Relaxed structures: PbSiP2

Hydrostatic pressure was applied to PbSiP2. The atoms and the lattice relaxed at each pressure.

PbSiP2 (P3m1), at 2 GPa, relaxed in PBE+D3(BJ) (GPAW):
{"group": "P3m1", "cell": {"a": 3.678, "c": 8.213}, "sites": [["P", "1a", 0, 0, 0.3058], ["P", "1b", "1/3", "2/3", 0.9238], ["Pb", "1b", "1/3", "2/3", 0.4921], ["Si", "1a", 0, 0, 0.0384]]}

PbSiP2 (P3m1), at 4 GPa, relaxed in PBE+D3(BJ) (GPAW):
{"group": "P3m1", "cell": {"a": 3.626, "c": 8.074}, "sites": [["P", "1a", 0, 0, 0.3064], ["P", "1b", "1/3", "2/3", 0.9182], ["Pb", "1b", "1/3", "2/3", 0.5001], ["Si", "1a", 0, 0, 0.0354]]}

PbSiP2 (P3m1), at 8 GPa, relaxed in PBE+D3(BJ) (GPAW):
{"group": "P3m1", "cell": {"a": 3.511, "c": 7.956}, "sites": [["P", "1a", 0, 0, 0.3044], ["P", "1b", "1/3", "2/3", 0.9094], ["Pb", "1b", "1/3", "2/3", 0.5144], ["Si", "1a", 0, 0, 0.0318]]}
